Relaxed structures: Ta3VO10

In Ta3VO10, every O atom was replaced by S or Se. Each began in the structure of Ta3VO10, and the atoms and the lattice relaxed within its symmetry.

Ta3VS10 (Pm), unstable to distortion according to a learned potential, relaxed in LDA (VASP):
{"group": "Pm", "cell": {"a": 7.528, "b": 4.726, "c": 9.373, "beta": 108.78}, "sites": [["S", "1a", 0.1269, 0, 0.1441], ["S", "1a", 0.2043, 0, 0.6794], ["S", "1a", 0.4561, 0, 0.0114], ["S", "1a", 0.5336, 0, 0.4814], ["S", "1a", 0.8134, 0, 0.8299], ["S", "1a", 0.862, 0, 0.3449], ["S", "1b", 0.0998, 0.5, 0.8669], ["S", "1b", 0.2052, 0.5, 0.4177], ["S", "1b", 0.7832, 0.5, 0.0781], ["S", "1b", 0.9199, 0.5, 0.6501], ["Ta", "1a", 0.2105, 0, 0.425], ["Ta", "1a", 0.7776, 0, 0.0731], ["Ta", "1a", 0.8566, 0, 0.594], ["V", "1a", 0.1508, 0, 0.9042]]}
